Relaxed structures: TaNbN2

In TaNbN2, every N atom was replaced by C or P. Each began in the structure of TaNbN2, and the atoms and the lattice relaxed within its symmetry.

TaNbN2 (P-6m2), relaxed in r2SCAN (VASP):
{"group": "P-6m2", "cell": {"a": 2.946, "c": 17.302}, "sites": [["N", "2h", "1/3", "2/3", 0.0834], ["N", "2h", "1/3", "2/3", 0.2496], ["N", "2h", "1/3", "2/3", 0.4167], ["Nb", "1f", "2/3", "1/3", 0.5], ["Nb", "2i", "2/3", "1/3", 0.3336], ["Ta", "1e", "2/3", "1/3", 0], ["Ta", "2i", "2/3", "1/3", 0.1669]]}

TaNbC2 (P-6m2), relaxed in PBEsol (VASP):
{"group": "P-6m2", "cell": {"a": 3.026, "c": 17.154}, "sites": [["C", "2h", "1/3", "2/3", 0.0834], ["C", "2h", "1/3", "2/3", 0.2498], ["C", "2h", "1/3", "2/3", 0.4167], ["Nb", "1f", "2/3", "1/3", 0.5], ["Nb", "2i", "2/3", "1/3", 0.3336], ["Ta", "1e", "2/3", "1/3", 0], ["Ta", "2i", "2/3", "1/3", 0.1669]]}

TaNbP2 (P-6m2), relaxed in PBEsol (VASP):
{"group": "P-6m2", "cell": {"a": 3.287, "c": 19.917}, "sites": [["Nb", "1f", "2/3", "1/3", 0.5], ["Nb", "2i", "2/3", "1/3", 0.3332], ["P", "2h", "1/3", "2/3", 0.0833], ["P", "2h", "1/3", "2/3", 0.25], ["P", "2h", "1/3", "2/3", 0.4166], ["Ta", "1e", "2/3", "1/3", 0], ["Ta", "2i", "2/3", "1/3", 0.1666]]}

TaNbP2 (P-6m2), relaxed in r2SCAN (VASP):
{"group": "P-6m2", "cell": {"a": 3.325, "c": 19.921}, "sites": [["Nb", "1f", "2/3", "1/3", 0.5], ["Nb", "2i", "2/3", "1/3", 0.333], ["P", "2h", "1/3", "2/3", 0.0832], ["P", "2h", "1/3", "2/3", 0.2495], ["P", "2h", "1/3", "2/3", 0.4165], ["Ta", "1e", "2/3", "1/3", 0], ["Ta", "2i", "2/3", "1/3", 0.1663]]}

TaNbC2 (P-6m2), held on the lattice of TaNbN2, relaxed in PBEsol (VASP):
{"group": "P-6m2", "cell": {"a": 2.93, "c": 17.191}, "sites": [["C", "2h", "1/3", "2/3", 0.0834], ["C", "2h", "1/3", "2/3", 0.2501], ["C", "2h", "1/3", "2/3", 0.4168], ["Nb", "1f", "2/3", "1/3", 0.5], ["Nb", "2i", "2/3", "1/3", 0.3335], ["Ta", "1e", "2/3", "1/3", 0], ["Ta", "2i", "2/3", "1/3", 0.1668]]}
